Relaxed structures: Cu3Sn

In Cu3Sn, one Cu atom in 18 was replaced by Re or Ir. All runs used one cell of 24 atoms, in which the atoms and the lattice relaxed.

Re substituting for Cu in Cu3Sn (P63/mmc), 1 in 18, relaxed in r2SCAN:
24
Lattice="2.7618 -4.8019 -4.2731 -5.5468 0 -4.2881 2.7618 4.8019 -4.2731" pbc="T T T"
Cu -1.239 -0.652 -9.651
Cu 1.313 -0.749 -9.63
Cu -0.018 1.539 -9.613
Sn -2.77 -1.618 -7.57
Cu -1.535 -4.053 -7.465
Re -0.014 -1.619 -7.487
Cu 4.194 0.746 -7.489
Cu -1.288 0.771 -7.454
Cu 1.261 0.771 -7.52
Sn -0.014 3.247 -7.487
Cu -2.776 3.337 -7.507
Sn 2.743 -1.618 -7.404
Cu -4.233 -0.795 -5.372
Cu -0.009 1.539 -5.36
Sn -2.796 1.576 -5.366
Cu 2.76 -3.444 -5.343
Sn 0.007 -3.226 -5.334
Cu -1.341 -0.749 -5.343
Cu 1.212 -0.652 -5.322
Sn 2.76 1.614 -5.343
Cu 1.444 4.007 -5.329
Cu -0.013 -1.465 -3.193
Cu -1.254 0.749 -3.235
Cu 1.326 0.746 -3.196

Re substituting for Cu in Cu3Sn (P63/mmc), 1 in 18, relaxed in PBEsol:
24
Lattice="2.7477 -4.7731 -4.2548 -5.5185 0 -4.2697 2.7477 4.7731 -4.2548" pbc="T T T"
Cu -1.239 -0.654 -9.608
Cu 1.309 -0.746 -9.589
Cu -0.016 1.53 -9.574
Sn -2.762 -1.608 -7.534
Re -0.013 -1.603 -7.455
Cu 4.177 0.739 -7.455
Cu 1.258 0.767 -7.485
Sn -0.013 3.224 -7.455
Cu -2.759 3.312 -7.473
Cu -1.517 -4.026 -7.435
Sn 2.735 -1.608 -7.375
Cu -1.285 0.767 -7.424
Cu 2.746 -3.409 -5.32
Sn 0.009 -3.207 -5.305
Cu -4.213 -0.789 -5.348
Cu -1.336 -0.746 -5.32
Cu 1.212 -0.654 -5.301
Cu -0.011 1.53 -5.335
Sn -2.783 1.566 -5.349
Sn 2.746 1.601 -5.32
Cu 1.438 3.984 -5.306
Cu -0.016 -1.461 -3.181
Cu -1.258 0.748 -3.219
Cu 1.314 0.739 -3.184

Re substituting for Cu in Cu3Sn (P63/mmc), 1 in 18, relaxed in r2SCAN+SOC:
24
Lattice="2.7625 -4.8006 -4.2739 -5.5473 0 -4.2883 2.7625 4.8006 -4.2739" pbc="T T T"
Cu -1.243 -0.656 -9.652
Cu 1.313 -0.748 -9.633
Cu -0.018 1.535 -9.614
Sn -2.773 -1.617 -7.566
Cu -1.531 -4.051 -7.468
Re -0.013 -1.616 -7.488
Cu 4.199 0.745 -7.49
Cu -1.288 0.771 -7.457
Cu 1.262 0.771 -7.519
Sn -0.013 3.244 -7.488
Cu -2.774 3.336 -7.508
Sn 2.747 -1.617 -7.41
Cu -4.235 -0.793 -5.372
Cu -0.008 1.535 -5.361
Sn -2.796 1.575 -5.37
Cu 2.761 -3.436 -5.344
Sn 0.007 -3.225 -5.332
Cu -1.339 -0.748 -5.343
Cu 1.217 -0.656 -5.323
Sn 2.761 1.613 -5.344
Cu 1.446 4.008 -5.33
Cu -0.015 -1.465 -3.193
Cu -1.258 0.75 -3.234
Cu 1.323 0.745 -3.197

Re substituting for Cu in Cu3Sn (P63/mmc), 1 in 18, relaxed in HSE06:
24
Lattice="2.7665 -4.8402 -4.3302 -5.5607 0 -4.3483 2.7665 4.8402 -4.3302" pbc="T T T"
Cu 1.315 -0.773 -9.76
Cu -1.273 -0.676 -9.781
Cu -0.027 1.547 -9.735
Sn -2.751 -1.625 -7.663
Cu -1.535 -4.093 -7.566
Re -0.016 -1.665 -7.588
Cu 1.269 0.772 -7.629
Cu 4.163 0.776 -7.594
Sn -0.016 3.27 -7.588
Cu -2.804 3.351 -7.618
Sn 2.718 -1.625 -7.513
Cu -1.301 0.772 -7.548
Cu 2.764 -3.416 -5.414
Sn -0.002 -3.242 -5.429
Cu -4.235 -0.791 -5.443
Cu -1.348 -0.773 -5.417
Cu 1.241 -0.676 -5.395
Cu -0.005 1.547 -5.442
Sn -2.797 1.599 -5.418
Sn 2.764 1.636 -5.414
Cu 1.436 4.049 -5.403
Cu -1.264 0.747 -3.28
Cu 0.005 -1.489 -3.229
Cu 1.365 0.776 -3.235

Ir substituting for Cu in Cu3Sn (P63/mmc), 1 in 18, relaxed in r2SCAN:
24
Lattice="2.7612 -4.7731 -4.2878 -5.5297 0 -4.2925 2.7612 4.7731 -4.2878" pbc="T T T"
Cu -1.312 -0.713 -9.683
Cu 1.279 -0.712 -9.674
Cu -0.029 1.496 -9.638
Cu -1.538 -4.036 -7.502
Sn -2.755 -1.613 -7.52
Ir -0.004 -1.619 -7.506
Sn 2.746 -1.613 -7.493
Cu 4.193 0.739 -7.513
Cu -1.279 0.771 -7.491
Cu 1.27 0.771 -7.522
Sn -0.004 3.225 -7.506
Cu -2.762 3.296 -7.522
Cu 2.761 -3.318 -5.36
Sn -0.008 -3.199 -5.358
Cu -4.235 -0.749 -5.373
Cu 0.02 1.496 -5.375
Sn -2.762 1.574 -5.367
Sn 2.761 1.607 -5.36
Cu 1.466 4.024 -5.351
Cu -1.287 -0.712 -5.339
Cu 1.304 -0.713 -5.33
Cu -0.008 -1.477 -3.203
Cu -1.232 0.737 -3.223
Cu 1.328 0.739 -3.207

Ir substituting for Cu in Cu3Sn (P63/mmc), 1 in 18, relaxed in PBEsol:
24
Lattice="2.7488 -4.7448 -4.2683 -5.504 0 -4.2725 2.7488 4.7448 -4.2683" pbc="T T T"
Cu -1.307 -0.713 -9.635
Cu 1.277 -0.712 -9.628
Cu -0.025 1.489 -9.594
Cu -1.52 -4.007 -7.467
Sn -2.748 -1.601 -7.484
Ir -0.004 -1.604 -7.472
Sn 2.74 -1.601 -7.46
Cu 4.18 0.734 -7.477
Cu -1.275 0.767 -7.459
Cu 1.267 0.767 -7.485
Sn -0.004 3.205 -7.472
Cu -2.745 3.274 -7.486
Cu 2.748 -3.291 -5.336
Sn -0.006 -3.183 -5.327
Cu -4.216 -0.746 -5.348
Cu -1.285 -0.712 -5.316
Cu 1.299 -0.713 -5.309
Cu 0.018 1.489 -5.35
Sn -2.75 1.562 -5.349
Sn 2.748 1.596 -5.336
Cu 1.46 3.999 -5.328
Cu -0.011 -1.471 -3.19
Cu -1.237 0.738 -3.209
Cu 1.317 0.734 -3.194

Ir substituting for Cu in Cu3Sn (P63/mmc), 1 in 18, relaxed in r2SCAN+SOC:
24
Lattice="2.7607 -4.7723 -4.2885 -5.5289 0 -4.2933 2.7607 4.7723 -4.2885" pbc="T T T"
Cu -1.31 -0.712 -9.684
Cu 1.279 -0.713 -9.675
Cu -0.028 1.497 -9.64
Cu -1.537 -4.036 -7.503
Sn -2.755 -1.612 -7.523
Ir -0.004 -1.616 -7.508
Sn 2.746 -1.612 -7.492
Cu 4.193 0.739 -7.514
Cu -1.279 0.771 -7.492
Cu 1.271 0.771 -7.523
Sn -0.004 3.225 -7.508
Cu -2.762 3.295 -7.523
Cu 2.76 -3.319 -5.361
Sn -0.007 -3.199 -5.358
Cu -4.234 -0.75 -5.375
Cu 0.019 1.497 -5.376
Sn -2.762 1.573 -5.369
Sn 2.76 1.607 -5.361
Cu 1.465 4.022 -5.352
Cu -1.287 -0.713 -5.34
Cu 1.302 -0.712 -5.331
Cu -0.008 -1.478 -3.204
Cu -1.232 0.737 -3.224
Cu 1.327 0.739 -3.208

Ir substituting for Cu in Cu3Sn (P63/mmc), 1 in 18, relaxed in HSE06:
24
Lattice="2.7638 -4.8092 -4.3489 -5.5405 0 -4.3573 2.7638 4.8092 -4.3489" pbc="T T T"
Cu -1.327 -0.726 -9.823
Cu 1.293 -0.731 -9.809
Cu -0.031 1.52 -9.776
Cu -1.534 -4.068 -7.611
Sn -2.744 -1.627 -7.636
Ir -0.008 -1.649 -7.616
Sn 2.729 -1.627 -7.595
Cu -1.294 0.778 -7.593
Cu 1.279 0.778 -7.638
Cu 4.163 0.761 -7.627
Cu -2.781 3.307 -7.639
Sn -0.008 3.25 -7.616
Sn -0.013 -3.211 -5.461
Cu -4.224 -0.763 -5.456
Cu 0.016 1.52 -5.455
Cu 2.763 -3.322 -5.437
Cu -1.309 -0.731 -5.422
Cu 1.312 -0.726 -5.408
Sn -2.766 1.598 -5.421
Sn 2.763 1.622 -5.437
Cu 1.445 4.046 -5.426
Cu -1.245 0.741 -3.271
Cu 0.002 -1.502 -3.243
Cu 1.362 0.761 -3.247
